Relaxed structures: CaGeTe2

In CaGeTe2, every Ca atom was replaced by Sr or Ba. Each began in the structure of CaGeTe2, and the atoms and the lattice relaxed within its symmetry.

CaGeTe2 (R-3m), relaxed in LDA (GPAW):
{"group": "R-3m", "cell": {"a": 4.255, "c": 21.269}, "sites": [["Ca", "3a", 0, 0, 0], ["Ge", "3b", 0, 0, 0.5], ["Te", "6c", 0, 0, 0.2443]]}

SrGeTe2 (R-3m), relaxed in PBEsol (Quantum ESPRESSO):
{"group": "R-3m", "cell": {"a": 4.41, "c": 22.087}, "sites": [["Ge", "3b", 0, 0, 0.5], ["Sr", "3a", 0, 0, 0], ["Te", "6c", 0, 0, 0.2401]]}

SrGeTe2 (R-3m), relaxed in LDA (GPAW):
{"group": "R-3m", "cell": {"a": 4.358, "c": 21.907}, "sites": [["Ge", "3b", 0, 0, 0.5], ["Sr", "3a", 0, 0, 0], ["Te", "6c", 0, 0, 0.2401]]}

BaGeTe2 (R-3m), relaxed in PBEsol (Quantum ESPRESSO):
{"group": "R-3m", "cell": {"a": 4.514, "c": 22.79}, "sites": [["Ba", "3a", 0, 0, 0], ["Ge", "3b", 0, 0, 0.5], ["Te", "6c", 0, 0, 0.2362]]}

BaGeTe2 (R-3m), relaxed in LDA (GPAW):
{"group": "R-3m", "cell": {"a": 4.462, "c": 22.645}, "sites": [["Ba", "3a", 0, 0, 0], ["Ge", "3b", 0, 0, 0.5], ["Te", "6c", 0, 0, 0.2361]]}

SrGeTe2 (R-3m), held on the lattice of CaGeTe2, relaxed in r2SCAN (VASP):
{"group": "R-3m", "cell": {"a": 4.374, "c": 21.718}, "sites": [["Ge", "3b", 0, 0, 0.5], ["Sr", "3a", 0, 0, 0], ["Te", "6c", 0, 0, 0.2404]]}

SrGeTe2 (R-3m), held on the lattice of CaGeTe2, relaxed in PBEsol (Quantum ESPRESSO):
{"group": "R-3m", "cell": {"a": 4.306, "c": 21.477}, "sites": [["Ge", "3b", 0, 0, 0.5], ["Sr", "3a", 0, 0, 0], ["Te", "6c", 0, 0, 0.2402]]}

SrGeTe2 (R-3m), held on the lattice of CaGeTe2, relaxed in LDA (GPAW):
{"group": "R-3m", "cell": {"a": 4.255, "c": 21.274}, "sites": [["Ge", "3b", 0, 0, 0.5], ["Sr", "3a", 0, 0, 0], ["Te", "6c", 0, 0, 0.2402]]}
